Relaxed structures: In3Al2As2Sb3

The amount of Sn in In3Al2As2Sb3 was varied, by putting it in place of one Sb atom (site 1 of 3) in cells of 30 and 20 atoms. In each cell the atoms and the lattice relaxed.

Sn substituting for Sb (site 1 of 3) in In3Al2As2Sb3 (R3m), 11.1% Sn, spin-polarized, relaxed in r2SCAN (VASP):
30
Lattice="6.5336 3.7692 -0.0025 6.5479 -3.8029 -0.0016 -2.1739 -1.253 -18.1484" pbc="T T T"
Sn 2.189 -1.263 -15.427
Sb 6.544 -1.271 -15.381
Sb 4.363 2.511 -15.38
In 4.315 -2.519 -14.252
In 2.166 1.206 -14.252
In 6.576 1.268 -14.246
As 4.382 -2.537 -11.593
As 8.732 -2.53 -11.595
As 6.538 1.246 -11.59
Al 0.01 0.004 -10.933
Al 4.362 -0.01 -10.94
Al 8.729 -0.014 -10.936
Sb 0.009 0.002 -8.268
Sb 4.363 -0.009 -8.275
Sb 8.727 -0.015 -8.27
In 2.18 -1.269 -7.138
In 6.537 -1.28 -7.149
In 4.351 2.509 -7.149
As 2.187 -1.265 -4.494
As 6.541 -1.276 -4.502
As 4.357 2.51 -4.502
Al 4.366 -2.543 -3.837
Al 8.719 -2.542 -3.838
Al 6.542 1.248 -3.838
Sb 4.372 -2.526 -1.179
Sb 6.538 1.245 -1.18
Sb 2.189 1.258 -1.179
In 0 -0.001 -0.047
In 4.357 -0.013 -0.029
In 8.72 -0.022 -0.049

Sn substituting for Sb (site 1 of 3) in In3Al2As2Sb3 (R3m), 11.1% Sn, spin-polarized, relaxed in PBEsol (VASP):
30
Lattice="6.5088 3.7549 -0.0015 6.521 -3.7849 -0.0011 -2.1678 -1.2495 -18.1273" pbc="T T T"
Sn 2.18 -1.257 -15.417
Sb 6.514 -1.263 -15.354
Sb 4.344 2.498 -15.354
In 4.291 -2.508 -14.23
In 2.154 1.196 -14.23
In 6.553 1.266 -14.223
As 4.363 -2.526 -11.583
As 8.696 -2.517 -11.584
As 6.512 1.242 -11.578
Al 0.011 0.002 -10.933
Al 4.342 -0.01 -10.942
Al 8.693 -0.011 -10.935
Sb 0.009 0.001 -8.261
Sb 4.345 -0.009 -8.272
Sb 8.692 -0.013 -8.263
In 2.175 -1.26 -7.117
In 6.513 -1.27 -7.13
In 4.338 2.5 -7.129
As 2.177 -1.26 -4.486
As 6.511 -1.269 -4.496
As 4.338 2.497 -4.496
Al 4.346 -2.534 -3.839
Al 8.68 -2.529 -3.84
Al 6.515 1.243 -3.84
Sb 4.354 -2.52 -1.178
Sb 6.514 1.242 -1.178
Sb 2.176 1.255 -1.178
In 0.001 -0.001 -0.03
In 4.34 -0.012 -0.031
In 8.686 -0.019 -0.031

Sn substituting for Sb (site 1 of 3) in In3Al2As2Sb3 (R3m), 16.7% Sn, spin-polarized, relaxed in r2SCAN (VASP):
20
Lattice="-4.3564 0.0015 0.0002 -2.1769 3.7735 0.0002 -0.0027 -2.5141 -36.4691" pbc="T T T"
Sb -2.179 1.259 -33.694
In -4.358 0.002 -32.568
As -4.358 0.002 -29.922
Al -2.18 -1.256 -29.249
Sb -2.18 -1.256 -26.594
In -2.179 1.259 -25.466
As -2.179 1.259 -22.825
Al -4.358 0.002 -22.148
Sb -4.357 0.002 -19.49
In -2.18 -1.256 -18.309
Sn -4.356 2.517 -15.514
In -2.178 1.259 -14.23
As -2.178 1.259 -11.579
Al -4.357 0.002 -10.909
Sb -4.357 0.002 -8.244
In -4.356 2.517 -7.129
As -4.356 2.517 -4.475
Al -2.178 1.258 -3.814
Sb -2.178 1.258 -1.147
In -4.356 0.001 -0.028

Sn substituting for Sb (site 1 of 3) in In3Al2As2Sb3 (R3m), 16.7% Sn, spin-polarized, relaxed in PBEsol (VASP):
20
Lattice="-4.3419 0.0015 0.0002 -2.1697 3.761 0.0002 -0.0027 -2.5057 -36.357" pbc="T T T"
Sb -2.172 1.255 -33.591
In -4.344 0.002 -32.451
As -4.343 0.002 -29.817
Al -2.173 -1.252 -29.173
Sb -2.173 -1.252 -26.515
In -2.172 1.255 -25.384
As -2.172 1.255 -22.752
Al -4.343 0.002 -22.089
Sb -4.343 0.002 -19.43
In -2.172 -1.252 -18.245
Sn -4.342 2.509 -15.464
In -2.171 1.255 -14.183
As -2.171 1.254 -11.542
Al -4.342 0.002 -10.884
Sb -4.342 0.002 -8.219
In -4.341 2.509 -7.101
As -4.341 2.508 -4.461
Al -2.171 1.254 -3.826
Sb -2.171 1.254 -1.15
In -4.342 0.001 -0.022
